Crystal record: MgSc2SiO6 (R-3)

MgSc2SiO6 was modelled from MgY2SiO6 (R-3; itself made from LaAlO3 by substitution) by replacing Y by Sc.

Method
r2SCAN: meta-GGA DFT (VASP), gave the structure
HSE06: hybrid DFT (VASP), at the r2SCAN geometry
PBEsol: plane-wave DFT (VASP), relaxed for itself

Computing times, on virtual CPUs of a shared Intel Xeon server
Method | k-points | One run
r2SCAN (VASP) | 6×6×6 | not given
PBEsol (VASP) | 6×6×6 | not given
r2SCAN+rVV10 (VASP) | 6×6×6 | not given
TASK (GPAW) | 6×6×6 | 9.2 min on 2 CPUs
MN12-SX (VASP) | 3×3×3 | not given
HSE06 (VASP) | 3×3×3 | not given
RPA@r2SCAN (VASP) | n/a | not given
One run is the wall time to compute the 10-atom cell from scratch, at fixed geometry with those k-points, plus any analysis of its bands, orbitals and charges, which differs between methods. Semilocal runs correct the energies, forces and stresses of HSE06 (VASP) for a coarse k-mesh, and a single run's time leaves them out. The RPA's time for a cell covers about twenty starts of its program, on the primitive cell and several k-meshes, which count as one run.

The HSE06 k-mesh is coarse, which can put its gap about 0.05 eV off.

Structure
data_MgSc2SiO6
_symmetry_space_group_name_H-M 'R-3'
_symmetry_Int_Tables_number 148
_cell_length_a 5.192
_cell_length_b 5.192
_cell_length_c 12.64
_cell_angle_alpha 90
_cell_angle_beta 90
_cell_angle_gamma 120
loop_
_atom_site_label
_atom_site_fract_x
_atom_site_fract_y
_atom_site_fract_z
O1 0.0384 0.4096 0.2505
Mg1 0 0 0
Si1 0 0 0.5
Sc1 0 0 0.2768

Mg has 6 O at 2.05 Å; Sc has 6 O at 2.06 to 2.28 Å; Si has 6 O at 1.79 Å.

Properties
Property | Method and value
Band gap (eV) | r2SCAN gives 5.12, HSE06 gives 6.44, PBEsol gives 4.63
Formation energy (eV/atom) | r2SCAN gives −3.359, PBEsol gives −3.184
Volume per atom (Å³) | r2SCAN gives 9.84, PBEsol gives 9.85
Mean static permittivity | PBEsol gives 15.7
Bulk modulus (GPa) | r2SCAN gives 158, PBEsol gives 153
Harmonic-mean electron mass (m_e) | r2SCAN gives 1.892, HSE06 gives 1.618, PBEsol gives 1.701

In r2SCAN the gap is indirect; the valence edge is mainly O p; the conduction edge is mainly Sc d. TASK in the program GPAW disagrees on the harmonic-mean electron mass, giving 2.570 m_e.

Stability
At 0 K, PBEsol finds no imaginary vibration at the zone centre. The RPA's numerical error is about 5 meV per atom in a crystal with a clear gap and 15 in one without, or at times three times that, so it doesn't resolve smaller differences. In RPA@r2SCAN (VASP), at the r2SCAN geometry, this crystal's formation energy from the elements is −3.343 eV/atom.